Relaxed structures: CrRh3

A uniaxial stress strained CrRh3 along [111]. Positive strain is tensile. The atoms and the rest of the lattice relaxed, so that the only stress is the imposed one.

CrRh3 (Pm-3m), spin-polarized, relaxed in r2SCAN (VASP):
{"group": "Pm-3m", "cell": {"a": 3.79}, "sites": [["Cr", "1a", 0, 0, 0], ["Rh", "3c", 0, 0.5, 0.5]]}

CrRh3 (Pm-3m), +1.2% uniaxial strain along [111], spin-polarized, relaxed in r2SCAN (VASP):
{"group": "R-3m", "cell": {"a": 5.349, "c": 6.644}, "sites": [["Cr", "3a", 0, 0, 0], ["Rh", "9e", 0, 0.5, 0]]}

CrRh3 (Pm-3m), +1.2% uniaxial strain along [111], spin-polarized, relaxed in PBEsol (VASP):
{"group": "R-3m", "cell": {"a": 5.276, "c": 6.553}, "sites": [["Cr", "3a", 0, 0, 0], ["Rh", "9e", 0, 0.5, 0]]}

CrRh3 (Pm-3m), +2.4% uniaxial strain along [111], spin-polarized, relaxed in r2SCAN (VASP):
{"group": "R-3m", "cell": {"a": 5.339, "c": 6.722}, "sites": [["Cr", "3a", 0, 0, 0], ["Rh", "9e", 0, 0.5, 0]]}

CrRh3 (Pm-3m), +2.4% uniaxial strain along [111], spin-polarized, relaxed in PBEsol (VASP):
{"group": "R-3m", "cell": {"a": 5.267, "c": 6.631}, "sites": [["Cr", "3a", 0, 0, 0], ["Rh", "9e", 0, 0.5, 0]]}

CrRh3 (Pm-3m), +3.6% uniaxial strain along [111], spin-polarized, relaxed in r2SCAN (VASP):
{"group": "R-3m", "cell": {"a": 5.33, "c": 6.801}, "sites": [["Cr", "3a", 0, 0, 0], ["Rh", "9e", 0, 0.5, 0]]}

CrRh3 (Pm-3m), +3.6% uniaxial strain along [111], spin-polarized, relaxed in PBEsol (VASP):
{"group": "R-3m", "cell": {"a": 5.258, "c": 6.709}, "sites": [["Cr", "3a", 0, 0, 0], ["Rh", "9e", 0, 0.5, 0]]}

CrRh3 (Pm-3m), +3.6% uniaxial strain along [111], other dimensions held, spin-polarized, relaxed in r2SCAN (VASP):
{"group": "R-3m", "cell": {"a": 5.36, "c": 6.801}, "sites": [["Cr", "3a", 0, 0, 0], ["Rh", "9e", 0, 0.5, 0]]}

CrRh3 (Pm-3m), +3.6% uniaxial strain along [111], other dimensions held, spin-polarized, relaxed in PBEsol (VASP):
{"group": "R-3m", "cell": {"a": 5.287, "c": 6.709}, "sites": [["Cr", "3a", 0, 0, 0], ["Rh", "9e", 0, 0.5, 0]]}
